Relaxed structures: Pt2In3

In Pt2In3, one In atom in 18 (6-fold site) was replaced by Cu or Mo. All runs used one cell of 30 atoms, in which the atoms and the lattice relaxed.

Cu substituting for In (6-fold site) in Pt2In3 (P-3m1), 1 in 18, relaxed in r2SCAN:
{"group": "P-31m", "cell": {"a": 7.863, "c": 11.118}, "sites": [["Cu", "1a", 0, 0, 0], ["In", "1b", 0, 0, 0.5], ["In", "2c", "1/3", "2/3", 0], ["In", "2d", "1/3", "2/3", 0.5], ["In", "6k", 0, 0.3249, 0.1718], ["In", "6k", 0, 0.3381, 0.6765], ["Pt", "6k", 0, 0.3275, 0.9205], ["Pt", "6k", 0, 0.3313, 0.4172]]}

Cu substituting for In (6-fold site) in Pt2In3 (P-3m1), 1 in 18, relaxed in PBEsol:
{"group": "P-31m", "cell": {"a": 7.826, "c": 11.052}, "sites": [["Cu", "1a", 0, 0, 0], ["In", "1b", 0, 0, 0.5], ["In", "2c", "1/3", "2/3", 0], ["In", "2d", "1/3", "2/3", 0.5], ["In", "6k", 0, 0.3255, 0.8271], ["In", "6k", 0, 0.3382, 0.3228], ["Pt", "6k", 0, 0.3263, 0.0778], ["Pt", "6k", 0, 0.3312, 0.5811]]}

Cu substituting for In (6-fold site) in Pt2In3 (P-3m1), 1 in 18, relaxed in HSE06:
{"group": "P-31m", "cell": {"a": 7.883, "c": 11.062}, "sites": [["Cu", "1a", 0, 0, 0], ["In", "1b", 0, 0, 0.5], ["In", "2c", "1/3", "2/3", 0], ["In", "2d", "1/3", "2/3", 0.5], ["In", "6k", 0, 0.3215, 0.8273], ["In", "6k", 0, 0.3393, 0.3229], ["Pt", "6k", 0, 0.3306, 0.0781], ["Pt", "6k", 0, 0.3314, 0.5802]]}

Mo substituting for In (6-fold site) in Pt2In3 (P-3m1), 1 in 18, spin-polarized, relaxed in r2SCAN:
{"group": "P-31m", "cell": {"a": 7.914, "c": 11.108}, "sites": [["In", "1b", 0, 0, 0.5], ["In", "2c", "1/3", "2/3", 0], ["In", "2d", "1/3", "2/3", 0.5], ["In", "6k", 0, 0.3201, 0.8276], ["In", "6k", 0, 0.339, 0.3254], ["Mo", "1a", 0, 0, 0], ["Pt", "6k", 0, 0.3317, 0.5832], ["Pt", "6k", 0, 0.3369, 0.0808]]}

Mo substituting for In (6-fold site) in Pt2In3 (P-3m1), 1 in 18, spin-polarized, relaxed in PBEsol:
{"group": "P-31m", "cell": {"a": 7.871, "c": 11.043}, "sites": [["In", "1b", 0, 0, 0.5], ["In", "2c", "1/3", "2/3", 0], ["In", "2d", "1/3", "2/3", 0.5], ["In", "6k", 0, 0.3218, 0.8266], ["In", "6k", 0, 0.3391, 0.3243], ["Mo", "1a", 0, 0, 0], ["Pt", "6k", 0, 0.3316, 0.5814], ["Pt", "6k", 0, 0.3329, 0.0788]]}

Mo substituting for In (6-fold site) in Pt2In3 (P-3m1), 1 in 18, spin-polarized, relaxed in HSE06:
{"group": "P-31m", "cell": {"a": 7.928, "c": 11.053}, "sites": [["In", "1b", 0, 0, 0.5], ["In", "2c", "1/3", "2/3", 0], ["In", "2d", "1/3", "2/3", 0.5], ["In", "6k", 0, 0.3192, 0.8264], ["In", "6k", 0, 0.3393, 0.3243], ["Mo", "1a", 0, 0, 0], ["Pt", "6k", 0, 0.3321, 0.5805], ["Pt", "6k", 0, 0.3369, 0.0785]]}
